Orthorhombic FeCoNi14 from first principles

The starting structure is a calculated one from the Alexandria database (agm005771881).

How was it computed?
Structure relaxed by r2SCAN in our DFT code. Also run on that structure: the hybrid HSE06 (our DFT code). Relaxed separately: PBEsol (our DFT code).

Computing times, on virtual CPUs of a shared AMD EPYC server
Method | k-points | One run
r2SCAN (our DFT code) | 4×8×8 | 3.6 min on 6 CPUs
r2SCAN (VASP) | 4×8×8 | not given
PBEsol (our DFT code) | 4×8×8 | 3.3 min on 2 CPUs
r2SCAN+rVV10 (our DFT code) | 4×8×8 | 1.9 min on 4 CPUs
HSE06 (our DFT code) | 4×8×8 | 5.4 min on 16 CPUs
One run is the wall time to compute the 16-atom cell from scratch, at fixed geometry with those k-points, plus any analysis of its bands, orbitals and charges, which differs between methods.

r2SCAN tends to overstate a metal's moments. HSE06 tends to make a metal's bands too wide and its moments too large, so a GGA is often nearer to measurement. The density of states is a broadened average over interpolated bands, and can be 20% or more from the value at the Fermi level itself. The spins were started parallel, and another order may lie lower.

What does the calculation predict?
Formation energy (eV/atom): r2SCAN gives −0.007, PBEsol gives −0.004
Spin moment per atom (μB): r2SCAN gives 0.95, HSE06 gives 1.04, PBEsol gives 0.79
Volume per atom (Å³): r2SCAN gives 10.63, PBEsol gives 10.44
Density of states within 0.4 eV of E_F (states/eV per atom): r2SCAN gives 1.06, HSE06 gives 0.26, PBEsol gives 1.38

It has no band gap in r2SCAN, and the states at the Fermi level are mainly Ni d. It has none in HSE06 either.

What is known of its stability?
At 0 K, the machine-learned potential MACE-MPA-0 finds no imaginary vibration in a supercell of 64 atoms.

Where are the atoms?
The crystal is orthorhombic (Amm2). Its primitive cell in extended XYZ format, in Å:
16
Lattice="8.0745 0 0 0 2.4626 4.2767 0 -2.4626 4.2767" pbc="T T T"
Fe 0 0 8.545
Co 0 0 4.259
Ni 4.037 0 1.438
Ni 4.037 0 5.71
Ni 2.008 0 2.869
Ni 6.066 0 2.869
Ni 2.02 0 7.145
Ni 6.054 0 7.145
Ni 0 -1.231 6.407
Ni 0 1.231 6.407
Ni 4.037 1.228 3.566
Ni 4.037 -1.228 3.566
Ni 2.014 1.231 4.999
Ni 6.06 -1.231 4.999
Ni 6.06 1.231 4.999
Ni 2.014 -1.231 4.999